V2Sn2S7Se (Cm)

The starting structure is that of SnS2 (Fd-3m), with 1/2 of the Sn replaced by V and 1/8 of the S replaced by Se in one ordered arrangement.

PBE: plane-wave DFT (VASP), gave the structure

Computing times, on virtual CPUs of a shared server
Method | k-points | One run
PBE (VASP) | 5×5×6 | 2.6 min on 16 CPUs
One run is the wall time to compute the 12-atom cell from scratch, at fixed geometry with those k-points, plus any analysis of its bands, orbitals and charges, which differs between methods.

The density of states is a broadened average over interpolated bands, and can be 20% or more from the value at the Fermi level itself. The formation energy's elemental references include the S8 molecule. The spins were started parallel.

The crystal is monoclinic (Cm). Its primitive cell in fractional coordinates:
a, b, c = 7.358, 7.358, 6.701 Å; α, β, γ = 117.87°, 117.87°, 63.3°
S 0.3964 0.3964 0.6564
S 0.8477 0.4041 0.617
S 0.4041 0.8477 0.617
S 0.3914 0.3914 0.1262
S 0.8493 0.8493 0.0853
S 0.405 0.8476 0.119
S 0.8476 0.405 0.119
V 0.6157 0.6157 0.3736
V 0.6213 0.6213 0.888
Se 0.8633 0.8633 0.6459
Sn 0.1296 0.6287 0.3763
Sn 0.6287 0.1296 0.3763

Formation energy (eV/atom): PBE gives −0.525
Spin moment per atom (μB): PBE gives 0.15
Volume per atom (Å³): PBE gives 22.57
Density of states within 0.4 eV of E_F (states/eV per atom): PBE gives 0.49

It has no band gap in PBE, and the states at the Fermi level are mainly V d. Local-orbital vdW-DF-cx in the program SIESTA disagrees on the formation energy, giving −0.809 eV/atom.